Relaxed structures: La2Ti2O7

A uniaxial stress strained La2Ti2O7 along [110]. Positive strain is tensile. The atoms and the rest of the lattice relaxed, so that the only stress is the imposed one.

La2Ti2O7 (Fd-3m), -3% uniaxial strain along [110], relaxed in PBE (VASP):
{"group": "Imma", "cell": {"a": 7.19, "b": 7.468, "c": 10.586}, "sites": [["La", "4b", 0, 0, 0.5], ["La", "4c", 0.25, 0.25, 0.25], ["O", "4e", 0, 0.25, 0.0724], ["O", "4e", 0, 0.25, 0.3784], ["O", "4e", 0, 0.25, 0.6775], ["O", "16j", 0.1987, 0.0521, 0.8746], ["Ti", "4a", 0, 0, 0], ["Ti", "4d", 0.25, 0.25, 0.75]]}

La2Ti2O7 (Fd-3m), -1.5% uniaxial strain along [110], relaxed in PBE (VASP):
{"group": "Imma", "cell": {"a": 7.301, "b": 7.44, "c": 10.533}, "sites": [["La", "4b", 0, 0, 0.5], ["La", "4c", 0.25, 0.25, 0.25], ["O", "4e", 0, 0.25, 0.0727], ["O", "4e", 0, 0.25, 0.3767], ["O", "4e", 0, 0.25, 0.6776], ["O", "16j", 0.1983, 0.0522, 0.8749], ["Ti", "4a", 0, 0, 0], ["Ti", "4d", 0.25, 0.25, 0.75]]}

La2Ti2O7 (Fd-3m), +1.5% uniaxial strain along [110], relaxed in PBE (VASP):
{"group": "Imma", "cell": {"a": 7.385, "b": 7.523, "c": 10.433}, "sites": [["La", "4b", 0, 0, 0.5], ["La", "4c", 0.25, 0.25, 0.25], ["O", "4e", 0, 0.25, 0.0735], ["O", "4e", 0, 0.25, 0.3767], ["O", "4e", 0, 0.25, 0.6774], ["O", "16j", 0.1977, 0.0529, 0.875], ["Ti", "4a", 0, 0, 0], ["Ti", "4d", 0.25, 0.25, 0.75]]}

La2Ti2O7 (Fd-3m), +3% uniaxial strain along [110], relaxed in PBE (VASP):
{"group": "Imma", "cell": {"a": 7.359, "b": 7.635, "c": 10.386}, "sites": [["La", "4b", 0, 0, 0.5], ["La", "4c", 0.25, 0.25, 0.25], ["O", "4e", 0, 0.25, 0.0747], ["O", "4e", 0, 0.25, 0.3784], ["O", "4e", 0, 0.25, 0.6776], ["O", "16j", 0.1978, 0.0538, 0.875], ["Ti", "4a", 0, 0, 0], ["Ti", "4d", 0.25, 0.25, 0.75]]}

La2Ti2O7 (Fd-3m), +3% uniaxial strain along [110], other dimensions held, relaxed in PBE (VASP):
{"group": "Imma", "cell": {"a": 7.412, "b": 7.635, "c": 10.482}, "sites": [["La", "4b", 0, 0, 0.5], ["La", "4c", 0.25, 0.25, 0.25], ["O", "4e", 0, 0.25, 0.0743], ["O", "4e", 0, 0.25, 0.3777], ["O", "4e", 0, 0.25, 0.6782], ["O", "16j", 0.1975, 0.0539, 0.8752], ["Ti", "4a", 0, 0, 0], ["Ti", "4d", 0.25, 0.25, 0.75]]}
